Relaxed structures: LaHBr2

One point defect at a time was put into LaHBr2: H vacancy; La vacancy; O interstitial. The perfect cell has 32 atoms. Its lattice was held, and the atoms relaxed.

LaHBr2 (P63/mmc), relaxed in r2SCAN+D3(BJ) (VASP):
{"group": "P6_3/mmc", "cell": {"a": 4.094, "c": 13.998}, "sites": [["Br", "4f", "1/3", "2/3", 0.6108], ["H", "2c", "1/3", "2/3", 0.25], ["La", "2b", 0, 0, 0.25]]}

LaHBr2 (P63/mmc), relaxed in rev-vdW-DF2 (VASP):
{"group": "P6_3/mmc", "cell": {"a": 4.092, "c": 13.927}, "sites": [["Br", "4f", "1/3", "2/3", 0.1099], ["H", "2d", "1/3", "2/3", 0.75], ["La", "2b", 0, 0, 0.25]]}

A neutral H vacancy in LaHBr2 (P63/mmc), 32-atom cell, spin-polarized, relaxed in r2SCAN+D3(BJ) (VASP):
{"group": "P-6m2", "cell": {"a": 8.189, "c": 13.998}, "sites": [["Br", "2g", 0, 0, 0.3608], ["Br", "2i", "2/3", "1/3", 0.1408], ["Br", "6n", 0.0002, 0.5001, 0.3608], ["Br", "6n", 0.1646, 0.3293, 0.1381], ["H", "1f", "2/3", "1/3", 0.5], ["H", "3j", 0.0007, 0.5003, 0], ["H", "3k", 0.1666, 0.3333, 0.5], ["La", "1c", "1/3", "2/3", 0], ["La", "1d", "1/3", "2/3", 0.5], ["La", "3j", 0.3371, 0.1686, 0], ["La", "3k", 0.3333, 0.1667, 0.5]]}

A neutral H vacancy in LaHBr2 (P63/mmc), 32-atom cell, spin-polarized, relaxed in rev-vdW-DF2 (VASP):
{"group": "P-6m2", "cell": {"a": 8.184, "c": 13.927}, "sites": [["Br", "2g", 0, 0, 0.3599], ["Br", "2i", "2/3", "1/3", 0.1421], ["Br", "6n", 0.0002, 0.5001, 0.3598], ["Br", "6n", 0.1644, 0.3289, 0.1388], ["H", "1f", "2/3", "1/3", 0.5], ["H", "3j", 0.0006, 0.5003, 0], ["H", "3k", 0.1666, 0.3333, 0.5], ["La", "1c", "1/3", "2/3", 0], ["La", "1d", "1/3", "2/3", 0.5], ["La", "3j", 0.3378, 0.1689, 0], ["La", "3k", 0.3333, 0.1667, 0.5]]}

A neutral La vacancy in LaHBr2 (P63/mmc), 32-atom cell, spin-polarized, relaxed in r2SCAN+D3(BJ) (VASP):
31
Lattice="8.1886 0 0 -4.0943 7.0915 0 0 0 13.9984" pbc="T T T"
Br 6.049 1.256 1.341
H 7.215 0.494 1.728
Br 1.94 1.379 1.744
Br 0.06 4.749 1.742
Br 4.066 4.889 1.704
H 4.125 2.447 3.528
La 3.867 0.112 3.638
La -2.154 3.743 3.621
La 2.198 3.667 3.66
H -1.947 5.888 3.659
H 2.144 6.397 3.968
Br 6.407 1.031 5.107
Br 0.034 4.71 5.52
Br 2.075 1.384 5.55
Br 4.143 4.72 5.594
Br 0 2.392 8.594
Br 4.136 2.387 8.605
Br -2.023 5.949 8.604
Br 2.064 5.96 8.592
La 0.021 0.035 10.542
La 4.113 0.036 10.549
H 2.066 1.219 10.539
La -2.027 3.585 10.549
La 2.066 3.58 10.517
H 0.022 4.763 10.541
H 4.112 4.764 10.539
H 6.163 1.217 10.566
Br 0.035 2.409 12.488
Br 4.096 2.413 12.497
Br -2.027 5.95 12.507
Br 2.068 5.924 12.489

A neutral La vacancy in LaHBr2 (P63/mmc), 32-atom cell, spin-polarized, relaxed in rev-vdW-DF2 (VASP):
31
Lattice="8.1838 0 0 -4.0919 7.0874 0 0 0 13.9273" pbc="T T T"
Br 6.151 1.304 1.352
H 7.522 0.881 1.722
Br 0.033 4.742 1.71
Br 4.035 4.808 1.663
Br 1.801 1.322 1.753
H 4.083 2.406 3.479
La 3.848 0.081 3.616
La 2.163 3.659 3.641
La 6.002 3.709 3.586
H -1.993 5.873 3.631
H 2.099 6.343 3.978
Br 6.357 1.008 5.129
Br 2.056 1.361 5.533
Br -0.008 4.689 5.503
Br 4.116 4.693 5.571
Br 0.004 2.388 8.536
Br 4.145 2.381 8.545
Br -2.016 5.941 8.547
Br 2.069 5.957 8.532
La 0.028 0.033 10.488
La 4.118 0.033 10.495
H 2.072 1.216 10.481
H 6.167 1.214 10.514
La -2.019 3.58 10.498
La 2.075 3.577 10.458
H 0.029 4.757 10.484
H 4.118 4.759 10.485
Br 0.05 2.41 12.43
Br 4.097 2.403 12.449
Br 2.074 5.918 12.436
Br -2.021 5.945 12.458

A neutral O interstitial in LaHBr2 (P63/mmc), 32-atom cell, relaxed in r2SCAN+D3(BJ) (VASP):
{"group": "P3m1", "cell": {"a": 8.189, "c": 13.998}, "sites": [["Br", "1a", 0, 0, 0.1073], ["Br", "1a", 0, 0, 0.386], ["Br", "1b", "1/3", "2/3", 0.6047], ["Br", "1b", "1/3", "2/3", 0.8866], ["Br", "3d", 0.0008, 0.5004, 0.1082], ["Br", "3d", 0.3325, 0.1663, 0.6059], ["Br", "3d", 0.3523, 0.1761, 0.8895], ["Br", "3d", 0.5002, 0.0004, 0.3861], ["H", "1a", 0, 0, 0.8366], ["H", "1b", "1/3", "2/3", 0.2475], ["H", "3d", 0.002, 0.501, 0.7448], ["H", "3d", 0.3333, 0.1666, 0.2469], ["La", "1c", "2/3", "1/3", 0.2467], ["La", "1c", "2/3", "1/3", 0.7435], ["La", "3d", 0.1667, 0.3334, 0.2471], ["La", "3d", 0.1693, 0.3387, 0.7462], ["O", "1a", 0, 0, 0.7669]]}

A neutral O interstitial in LaHBr2 (P63/mmc), 32-atom cell, relaxed in rev-vdW-DF2 (VASP):
{"group": "P3m1", "cell": {"a": 8.184, "c": 13.927}, "sites": [["Br", "1a", 0, 0, 0.1063], ["Br", "1a", 0, 0, 0.3869], ["Br", "1b", "1/3", "2/3", 0.6037], ["Br", "1b", "1/3", "2/3", 0.8874], ["Br", "3d", 0.0009, 0.5004, 0.1073], ["Br", "3d", 0.3323, 0.1661, 0.6048], ["Br", "3d", 0.3529, 0.1764, 0.8904], ["Br", "3d", 0.5002, 0.0004, 0.387], ["H", "1a", 0, 0, 0.8385], ["H", "1b", "1/3", "2/3", 0.2475], ["H", "3d", 0.0017, 0.5008, 0.7445], ["H", "3d", 0.3333, 0.1666, 0.2468], ["La", "1c", "2/3", "1/3", 0.2467], ["La", "1c", "2/3", "1/3", 0.7433], ["La", "3d", 0.1667, 0.3334, 0.2471], ["La", "3d", 0.1693, 0.3386, 0.7461], ["O", "1a", 0, 0, 0.7675]]}
